Crystal record: In5GaSe3S3 (P3m1)

The starting structure is that of InSe (R3m), with 1/2 of the Se replaced by S and 1/6 of the In replaced by Ga in one ordered arrangement.

VASP relaxed the cell in HSE06+D3, with PBE PAW potentials (S, Ga_d, Se, In_d), a 450 eV cutoff, Gaussian smearing of 0.02 eV, 25% exact exchange screened at 0.2 1/Å, and energies, forces and stresses corrected to twice the k-points along each axis by r2SCAN's change. A copy was also relaxed with r2SCAN+D3(BJ) (our DFT code), the machine-learned potential MACE-MPA-0+D3(BJ) and rVV10 (our DFT code).

Computing times, on virtual CPUs of a shared AMD EPYC server
Method | k-points | One run
HSE06+D3 (VASP) | 3×3×1 | not given
rVV10 (our DFT code) | 7×7×1 | 47 s on 1 CPU
r2SCAN+D3(BJ) (our DFT code) | 7×7×1 | 62 s on 1 CPU
r2SCAN+rVV10 (VASP) | 7×7×1 | not given
TM (VASP) | 7×7×1 | not given
DD-r2SCANH+SOC (our DFT code) | 4×4×1 | 4.4 min on 6 CPUs
MACE-MPA-0+D3(BJ) | n/a | under 1 s on 1 CPU
One run is the wall time to compute the 12-atom cell from scratch, at fixed geometry with those k-points, plus any analysis of its bands, orbitals and charges, which differs between methods. One run of DD-r2SCANH+SOC (our DFT code) leaves out the run for its permittivity. Semilocal runs correct the energies, forces and stresses of HSE06+D3 (VASP) for a coarse k-mesh, and a single run's time leaves them out.

The formation energy's elemental references include the S8 molecule. HSE06+D3 (VASP): In tests on layered crystals, this functional mostly had a layer's own lattice within 1%, but put the layers 2 to 3% too far apart.

The crystal is trigonal (P3m1). Its primitive cell in extended XYZ format, in Å:
12
Lattice="1.9501 -3.3777 0 -3.9003 0 0 0 0 -25.169" pbc="T T T"
S 0 0 -9.42
S 0 0 -4.354
S 0 -2.252 -21.375
Ga 0 0 -25.138
Se 0 -2.252 -1.064
Se -1.95 -1.126 -18.111
Se -1.95 -1.126 -12.69
In 0 0 -22.508
In 0 -2.252 -14.011
In 0 -2.252 -16.792
In -1.95 -1.126 -5.492
In -1.95 -1.126 -8.286

Formation energy (eV/atom): r2SCAN+D3(BJ) gives −0.704, MACE-MPA-0+D3(BJ) gives −0.554, rVV10 gives −0.552
Bulk modulus (GPa): MACE-MPA-0+D3(BJ) gives 29, rVV10 gives 30
Shear modulus (GPa): MACE-MPA-0+D3(BJ) gives 18, rVV10 gives 16

At 0 K, rVV10 finds no imaginary vibration at the zone centre.